Relaxed structures: InAl2NAs2

Films of InAl2NAs2 with (11-20) faces were cut to different thicknesses. Each has the bulk's composition, and bare surfaces. Indices refer to the conventional cell of the ordered crystal (P3m1). The in-plane lattice was held at the bulk's, and all atoms relaxed.

InAl2NAs2 (P3m1), relaxed in r2SCAN+rVV10:
{"group": "P3m1", "cell": {"a": 3.847, "c": 9.347}, "sites": [["Al", "1a", 0, 0, 0.9931], ["Al", "1b", "1/3", "2/3", 0.6334], ["As", "1a", 0, 0, 0.7329], ["As", "1c", "2/3", "1/3", 0.0886], ["In", "1c", "2/3", "1/3", 0.3682], ["N", "1b", "1/3", "2/3", 0.4338]]}

The (11-20) surface of InAl2NAs2 (P3m1), 3.9 Å film, relaxed in r2SCAN:
12
Lattice="9.3688 0 0 0 6.6824 0 0 0 14.925" pbc="T T F"
As 8.604 5.847 6.035
As 2.034 2.506 6.272
In 6.293 5.847 7.137
Al 0.347 0.835 7.463
Al 3.362 0.835 7.463
N 5.124 0.835 7.463
Al 0.347 4.176 7.463
Al 3.362 4.176 7.463
N 5.124 4.176 7.463
In 6.293 2.506 7.788
As 2.034 5.847 8.653
As 8.604 2.506 8.891

The (11-20) surface of InAl2NAs2 (P3m1), 3.9 Å film, relaxed in PBEsol:
12
Lattice="9.3671 0 0 0 6.6685 0 0 0 14.925" pbc="T T F"
As 8.602 5.835 6.015
As 2.025 2.501 6.255
In 6.3 5.835 7.138
Al 0.343 0.834 7.463
Al 3.359 0.834 7.463
N 5.131 0.834 7.462
Al 0.343 4.168 7.463
Al 3.359 4.168 7.463
N 5.131 4.168 7.463
In 6.3 2.501 7.787
As 2.025 5.835 8.67
As 8.602 2.501 8.91

The (11-20) surface of InAl2NAs2 (P3m1), 3.9 Å film, relaxed in r2SCAN+rVV10:
12
Lattice="9.3472 0 0 0 6.6627 0 0 0 14.925" pbc="T T F"
As 8.586 5.83 6.027
As 2.025 2.499 6.266
In 6.284 5.83 7.136
Al 0.345 0.833 7.463
Al 3.352 0.833 7.463
N 5.113 0.833 7.463
Al 0.345 4.164 7.463
Al 3.352 4.164 7.463
N 5.113 4.164 7.463
In 6.284 2.499 7.789
As 2.025 5.83 8.659
As 8.586 2.499 8.898

The (11-20) surface of InAl2NAs2 (P3m1), 5.8 Å film, relaxed in r2SCAN:
18
Lattice="9.3688 0 0 0 6.6824 0 0 0 16.8501" pbc="T T F"
As 8.542 5.618 6.142
As 2.596 3.399 6.171
Al 0.257 3.544 6.746
N 5.189 0.948 6.794
Al 3.428 1.234 6.805
In 6.042 5.723 6.857
As 8.561 2.13 8.425
In 5.936 2.222 8.425
Al 3.35 4.265 8.425
N 5.229 4.352 8.425
Al 9.202 6.436 8.425
As 2.274 6.487 8.425
Al 3.428 1.234 10.045
In 6.042 5.723 9.994
N 5.189 0.948 10.056
Al 0.257 3.544 10.104
As 2.596 3.399 10.679
As 8.542 5.618 10.708

The (11-20) surface of InAl2NAs2 (P3m1), 5.8 Å film, relaxed in PBEsol:
18
Lattice="9.3671 0 0 0 6.6685 0 0 0 16.8501" pbc="T T F"
As 8.535 5.613 6.128
As 2.608 3.412 6.159
N 5.191 0.95 6.787
Al 3.42 1.238 6.824
Al 0.267 3.548 6.772
In 6.044 5.713 6.867
As 8.555 2.107 8.425
In 5.932 2.213 8.425
Al 3.353 4.237 8.425
N 5.239 4.337 8.425
Al 9.177 6.389 8.425
As 2.258 6.454 8.425
Al 3.42 1.238 10.026
In 6.044 5.713 9.983
N 5.191 0.95 10.063
Al 0.267 3.548 10.078
As 2.608 3.412 10.691
As 8.535 5.613 10.722

The (11-20) surface of InAl2NAs2 (P3m1), 5.8 Å film, relaxed in r2SCAN+rVV10:
18
Lattice="9.3472 0 0 0 6.6627 0 0 0 16.8501" pbc="T T F"
As 8.521 5.607 6.14
As 2.595 3.395 6.169
Al 0.256 3.535 6.743
N 5.18 0.944 6.795
Al 3.419 1.229 6.803
In 6.027 5.699 6.858
As 8.543 2.125 8.425
In 5.924 2.213 8.425
Al 3.341 4.251 8.425
N 5.218 4.336 8.425
Al 9.176 6.414 8.425
As 2.266 6.469 8.425
Al 3.419 1.229 10.048
In 6.027 5.699 9.992
N 5.18 0.944 10.055
Al 0.256 3.535 10.107
As 2.595 3.395 10.681
As 8.521 5.607 10.71

The (11-20) surface of InAl2NAs2 (P3m1), 7.7 Å film, relaxed in r2SCAN:
24
Lattice="9.3688 0 0 0 6.6824 0 0 0 18.7751" pbc="T T F"
As 2.585 3.373 6.111
As 8.562 5.623 6.085
Al 0.277 3.591 6.819
N 5.201 0.946 6.916
Al 3.444 1.257 6.875
In 6.142 5.757 7.038
Al 9.311 6.545 8.247
Al 3.361 4.322 8.282
As 8.526 2.17 8.429
In 5.906 2.262 8.424
N 5.226 4.393 8.467
As 2.357 6.537 8.474
N 5.226 1.052 10.308
As 2.357 3.196 10.301
As 8.526 5.511 10.346
In 5.906 5.604 10.351
Al 3.361 0.981 10.493
Al 9.311 3.204 10.528
In 6.142 2.416 11.738
N 5.201 4.287 11.859
Al 3.444 4.598 11.9
Al 0.277 0.25 11.956
As 2.585 0.032 12.664
As 8.562 2.282 12.691

The (11-20) surface of InAl2NAs2 (P3m1), 7.7 Å film, relaxed in PBEsol:
24
Lattice="9.3671 0 0 0 6.6685 0 0 0 18.7751" pbc="T T F"
As 2.589 3.378 6.091
As 8.561 5.612 6.066
N 5.202 0.947 6.919
Al 3.434 1.263 6.903
Al 0.291 3.598 6.865
In 6.157 5.754 7.059
Al 9.298 6.515 8.238
Al 3.363 4.305 8.269
As 8.512 2.153 8.442
In 5.898 2.258 8.433
N 5.233 4.383 8.467
As 2.347 6.513 8.497
N 5.233 1.049 10.308
As 2.347 3.179 10.279
As 8.512 5.487 10.333
In 5.898 5.592 10.342
Al 3.363 0.971 10.506
Al 9.298 3.181 10.537
In 6.157 2.42 11.717
Al 0.291 0.264 11.91
N 5.202 4.281 11.856
Al 3.434 4.597 11.872
As 2.589 0.044 12.684
As 8.561 2.278 12.709

The (11-20) surface of InAl2NAs2 (P3m1), 7.7 Å film, relaxed in r2SCAN+rVV10:
24
Lattice="9.3472 0 0 0 6.6627 0 0 0 18.7751" pbc="T T F"
As 2.583 3.37 6.111
As 8.542 5.61 6.082
Al 0.276 3.581 6.82
N 5.193 0.942 6.916
Al 3.435 1.252 6.871
In 6.131 5.735 7.043
Al 9.286 6.524 8.246
Al 3.351 4.308 8.285
As 8.504 2.164 8.432
In 5.891 2.253 8.429
N 5.215 4.379 8.473
As 2.35 6.52 8.475
N 5.215 1.047 10.302
As 2.35 3.188 10.3
As 8.504 5.496 10.343
In 5.891 5.585 10.346
Al 3.351 0.977 10.49
Al 9.286 3.193 10.529
In 6.131 2.404 11.733
N 5.193 4.274 11.859
Al 3.435 4.584 11.904
Al 0.276 0.249 11.955
As 2.583 0.039 12.664
As 8.542 2.279 12.693

The (11-20) surface of InAl2NAs2 (P3m1), 9.6 Å film, relaxed in r2SCAN:
30
Lattice="9.3688 0 0 0 6.6824 0 0 0 20.7002" pbc="T T F"
As 2.64 3.406 6.106
As 8.564 5.656 6.082
Al 0.31 3.623 6.754
Al 3.487 1.282 6.857
N 5.235 0.952 6.988
In 6.166 5.758 7.075
As 8.553 2.195 8.342
Al 3.372 4.329 8.301
Al 9.294 6.564 8.271
As 2.344 6.54 8.396
In 5.932 2.239 8.55
N 5.232 4.387 8.527
Al 3.338 1.022 10.35
N 5.214 1.066 10.35
Al 0.032 3.28 10.35
As 2.47 3.288 10.35
In 5.798 5.546 10.35
As 8.448 5.541 10.35
In 5.932 2.239 12.15
N 5.232 4.387 12.173
As 2.344 6.54 12.304
As 8.553 2.195 12.359
Al 3.372 4.329 12.399
Al 9.294 6.564 12.429
In 6.166 5.758 13.625
N 5.235 0.952 13.713
Al 3.487 1.282 13.843
Al 0.31 3.623 13.946
As 2.64 3.406 14.594
As 8.564 5.656 14.618

The (11-20) surface of InAl2NAs2 (P3m1), 9.6 Å film, relaxed in PBEsol:
30
Lattice="9.3671 0 0 0 6.6685 0 0 0 20.7002" pbc="T T F"
As 2.651 3.413 6.089
As 8.56 5.656 6.072
Al 0.327 3.639 6.793
Al 3.479 1.285 6.881
N 5.237 0.95 6.995
In 6.179 5.75 7.103
As 8.543 2.186 8.343
Al 3.375 4.307 8.293
Al 9.277 6.538 8.272
As 2.333 6.512 8.406
N 5.24 4.371 8.532
In 5.927 2.233 8.56
Al 3.339 1.014 10.35
N 5.22 1.06 10.35
Al 0.031 3.268 10.35
As 2.473 3.283 10.35
In 5.787 5.532 10.35
As 8.43 5.525 10.35
In 5.927 2.233 12.141
N 5.24 4.371 12.168
As 2.333 6.512 12.294
As 8.543 2.186 12.357
Al 3.375 4.307 12.407
Al 9.277 6.538 12.428
In 6.179 5.75 13.597
N 5.237 0.95 13.705
Al 3.479 1.285 13.82
Al 0.327 3.639 13.908
As 2.651 3.413 14.611
As 8.56 5.656 14.628

The (11-20) surface of InAl2NAs2 (P3m1), 9.6 Å film, relaxed in r2SCAN+rVV10:
30
Lattice="9.3472 0 0 0 6.6627 0 0 0 20.7002" pbc="T T F"
As 2.639 3.4 6.106
As 8.545 5.645 6.082
Al 0.31 3.614 6.755
Al 3.48 1.276 6.859
N 5.227 0.948 6.995
In 6.155 5.735 7.084
As 8.532 2.191 8.344
Al 3.363 4.314 8.303
Al 9.269 6.544 8.274
As 2.337 6.52 8.401
N 5.221 4.371 8.533
In 5.919 2.231 8.557
Al 3.328 1.018 10.35
N 5.202 1.061 10.35
Al 0.031 3.272 10.35
As 2.464 3.28 10.35
In 5.781 5.53 10.35
As 8.422 5.526 10.35
In 5.919 2.231 12.143
N 5.221 4.371 12.167
As 2.337 6.52 12.299
As 8.532 2.191 12.356
Al 3.363 4.314 12.397
Al 9.269 6.544 12.426
In 6.155 5.735 13.616
N 5.227 0.948 13.706
Al 3.48 1.276 13.841
Al 0.31 3.614 13.945
As 2.639 3.4 14.594
As 8.545 5.645 14.618
